Relaxed structures: Pt3Fe

In Pt3Fe, every Pt atom was replaced by Co or Pd. Each began in the structure of Pt3Fe, and the atoms and the lattice relaxed within its symmetry.

Pt3Fe (Pm-3m), spin-polarized, not the ground state, relaxed in PW91 (GPAW):
{"group": "Pm-3m", "cell": {"a": 3.914}, "sites": [["Fe", "1a", 0, 0, 0], ["Pt", "3c", 0, 0.5, 0.5]]}

Co3Fe (Pm-3m), spin-polarized, relaxed in PW91 (GPAW):
{"group": "Pm-3m", "cell": {"a": 3.549}, "sites": [["Co", "3c", 0, 0.5, 0.5], ["Fe", "1a", 0, 0, 0]]}

Pd3Fe (Pm-3m), spin-polarized, relaxed in PW91 (GPAW):
{"group": "Pm-3m", "cell": {"a": 3.89}, "sites": [["Fe", "1a", 0, 0, 0], ["Pd", "3c", 0, 0.5, 0.5]]}

Co3Fe (Pm-3m), held on the lattice of Pt3Fe, spin-polarized, relaxed in PBEsol (VASP):
{"group": "Pm-3m", "cell": {"a": 3.855}, "sites": [["Co", "3c", 0, 0.5, 0.5], ["Fe", "1a", 0, 0, 0]]}

Co3Fe (Pm-3m), held on the lattice of Pt3Fe, spin-polarized, relaxed in PW91 (GPAW):
{"group": "Pm-3m", "cell": {"a": 3.914}, "sites": [["Co", "3c", 0, 0.5, 0.5], ["Fe", "1a", 0, 0, 0]]}
